InGaGe (I4mm)

InGaGe was derived from InGaAl (I4mm) by replacing Al by Ge.

The geometry is from r2SCAN (our DFT code, 500 eV cutoff) under symmetry constraints. Values from PBEsol (our DFT code) follow a separate relaxation.

Computing times, on virtual CPUs of a shared AMD EPYC server
Method | k-points | One run
r2SCAN (our DFT code) | 12×12×12 | 71 s on 1 CPU
r2SCAN (VASP) | 12×12×12 | not given
PBEsol (our DFT code) | 12×12×12 | 44 s on 1 CPU
r2SCAN+SOC (our DFT code) | 12×12×12 | 2.4 min on 1 CPU
HSE06 (our DFT code) | 10×10×10 | 1.7 min on 6 CPUs
HSE03 (our DFT code) | 10×10×10 | 1.9 min on 6 CPUs
One run is the wall time to compute the 3-atom cell from scratch, at fixed geometry with those k-points, plus any analysis of its bands, orbitals and charges, which differs between methods.

The plasma energy is the unscreened one, from the bands' slopes on the Fermi surface, which was sampled on a fine grid of its own, and not on the k-mesh. It is not the plasmon's energy, which is shifted by transitions between bands. Among metals that have been measured, Drude fits to optical data mostly come within 10% of such values for simple and noble metals. They are up to about 40% lower for transition metals and their compounds, and lower still for strongly correlated ones. The mean over directions is a root mean square. The product ρλ of resistivity and mean free path follows from the Fermi surface alone, which was sampled on a fine grid of its own, and not on the k-mesh. It assumes one mean free path λ for all electrons, and gives neither ρ nor λ by itself. The smaller it is, the less resistivity a thin film's or wire's surfaces add. As a guide to real films it is rough: among metals that have been measured, fits to resistivity against thickness match it for some, and are larger for most, at times tenfold. The mean over directions is a harmonic one, and can be far from the value in any one direction: here the values in the basal plane and along c differ by a factor of up to 1.9.

The crystal is tetragonal (I4mm). Its primitive cell in POSCAR format:
InGaGe
1.0
-3.2792 0 0
0 3.2792 0
1.6396 -1.6396 -5.8625
Ge Ga In
1 1 1
Direct
0.3184 0.3184 0.6368
0.6832 0.6832 0.3663
0.001 0.001 0.0021

Formation energy (eV/atom): r2SCAN gives 0.246, PBEsol gives 0.115
Volume per atom (Å³): r2SCAN gives 21.01, PBEsol gives 20.53
Drude plasma energy (mean over directions), in eV: r2SCAN gives 9.58, PBEsol gives 9.77
Resistivity times mean free path, ρλ (mean over directions), in 10⁻¹⁶ Ω m²: r2SCAN gives 7.61, PBEsol gives 6.99

It has no band gap in r2SCAN. It has none in HSE06 or HSE03 either.

At 0 K, PBEsol finds an imaginary vibration in a supercell of 192 atoms, which may only come from too few k-points. In r2SCAN it is unstable against its elements.